Relaxed structures: Ta2IrAl3

Hydrostatic pressure was applied to Ta2IrAl3. The atoms and the lattice relaxed at each pressure.

Ta2IrAl3 (P63/mmc), relaxed in r2SCAN-L (VASP):
{"group": "P6_3/mmc", "cell": {"a": 5.128, "c": 8.046}, "sites": [["Al", "6h", 0.17, 0.34, 0.75], ["Ir", "2a", 0, 0, 0], ["Ta", "4f", "1/3", "2/3", 0.0709]]}

Ta2IrAl3 (P63/mmc), at 4 GPa, relaxed in r2SCAN (VASP):
{"group": "P6_3/mmc", "cell": {"a": 5.096, "c": 7.988}, "sites": [["Al", "6h", 0.1699, 0.3398, 0.75], ["Ir", "2a", 0, 0, 0], ["Ta", "4f", "1/3", "2/3", 0.071]]}

Ta2IrAl3 (P63/mmc), at 4 GPa, relaxed in PBEsol (GPAW):
{"group": "P6_3/mmc", "cell": {"a": 5.084, "c": 7.977}, "sites": [["Al", "6h", 0.1701, 0.3402, 0.75], ["Ir", "2a", 0, 0, 0], ["Ta", "4f", "1/3", "2/3", 0.0711]]}

Ta2IrAl3 (P63/mmc), at 4 GPa, relaxed in r2SCAN-L (VASP):
{"group": "P6_3/mmc", "cell": {"a": 5.093, "c": 8.002}, "sites": [["Al", "6h", 0.1702, 0.3404, 0.75], ["Ir", "2a", 0, 0, 0], ["Ta", "4f", "1/3", "2/3", 0.0707]]}

Ta2IrAl3 (P63/mmc), at 8 GPa, relaxed in r2SCAN (VASP):
{"group": "P6_3/mmc", "cell": {"a": 5.065, "c": 7.947}, "sites": [["Al", "6h", 0.1701, 0.3402, 0.75], ["Ir", "2a", 0, 0, 0], ["Ta", "4f", "1/3", "2/3", 0.0708]]}

Ta2IrAl3 (P63/mmc), at 8 GPa, relaxed in PBEsol (GPAW):
{"group": "P6_3/mmc", "cell": {"a": 5.052, "c": 7.935}, "sites": [["Al", "6h", 0.1703, 0.3405, 0.75], ["Ir", "2a", 0, 0, 0], ["Ta", "4f", "1/3", "2/3", 0.0709]]}

Ta2IrAl3 (P63/mmc), at 8 GPa, relaxed in r2SCAN-L (VASP):
{"group": "P6_3/mmc", "cell": {"a": 5.061, "c": 7.961}, "sites": [["Al", "6h", 0.1704, 0.3407, 0.75], ["Ir", "2a", 0, 0, 0], ["Ta", "4f", "1/3", "2/3", 0.0704]]}

Ta2IrAl3 (P63/mmc), at 16 GPa, relaxed in r2SCAN (VASP):
{"group": "P6_3/mmc", "cell": {"a": 5.009, "c": 7.872}, "sites": [["Al", "6h", 0.1704, 0.3408, 0.75], ["Ir", "2a", 0, 0, 0], ["Ta", "4f", "1/3", "2/3", 0.0704]]}

Ta2IrAl3 (P63/mmc), at 16 GPa, relaxed in PBEsol (GPAW):
{"group": "P6_3/mmc", "cell": {"a": 4.995, "c": 7.86}, "sites": [["Al", "6h", 0.1706, 0.3411, 0.75], ["Ir", "2a", 0, 0, 0], ["Ta", "4f", "1/3", "2/3", 0.0705]]}

Ta2IrAl3 (P63/mmc), at 16 GPa, relaxed in r2SCAN-L (VASP):
{"group": "P6_3/mmc", "cell": {"a": 5.004, "c": 7.885}, "sites": [["Al", "6h", 0.1706, 0.3413, 0.75], ["Ir", "2a", 0, 0, 0], ["Ta", "4f", "1/3", "2/3", 0.0701]]}
